Relaxed structures: Hf2Ru5N7

In Hf2Ru5N7, every Ru atom was replaced by Mo, Ta or W. Each began in the structure of Hf2Ru5N7, and the atoms and the lattice relaxed within its symmetry.

Hf2Ta5N7 (C2/m), unstable to distortion according to a learned potential, relaxed in PBE:
{"group": "C2/m", "cell": {"a": 10.431, "b": 3.124, "c": 9.524, "beta": 95.17}, "sites": [["Hf", "4i", 0.2176, 0, 0.8501], ["N", "2c", 0, 0, 0.5], ["N", "4i", 0.07, 0.5, 0.7935], ["N", "4i", 0.1426, 0, 0.0684], ["N", "4i", 0.2105, 0.5, 0.3699], ["Ta", "2b", 0, 0.5, 0], ["Ta", "4i", 0.0674, 0, 0.2852], ["Ta", "4i", 0.1389, 0.5, 0.5816]]}

Hf2W5N7 (C2/m), unstable to distortion according to a learned potential, relaxed in PBE:
{"group": "C2/m", "cell": {"a": 10.879, "b": 2.944, "c": 11.084, "beta": 111.66}, "sites": [["Hf", "4i", 0.1755, 0, 0.8485], ["N", "2c", 0, 0, 0.5], ["N", "4i", 0.02, 0.5, 0.8116], ["N", "4i", 0.1612, 0, 0.0551], ["N", "4i", 0.1967, 0.5, 0.3947], ["W", "2b", 0, 0.5, 0], ["W", "4i", 0.133, 0, 0.2393], ["W", "4i", 0.1376, 0.5, 0.5512]]}

Hf2Ta5N7 (C2/m), held on the lattice of Hf2Ru5N7, relaxed in PBE:
{"group": "C2/m", "cell": {"a": 9.52, "b": 3.208, "c": 9.549, "beta": 96.83}, "sites": [["Hf", "4i", 0.2158, 0, 0.8519], ["N", "2c", 0, 0, 0.5], ["N", "4i", 0.0668, 0.5, 0.7909], ["N", "4i", 0.1423, 0, 0.0691], ["N", "4i", 0.2132, 0.5, 0.3696], ["Ta", "2b", 0, 0.5, 0], ["Ta", "4i", 0.0719, 0, 0.2878], ["Ta", "4i", 0.1386, 0.5, 0.5818]]}
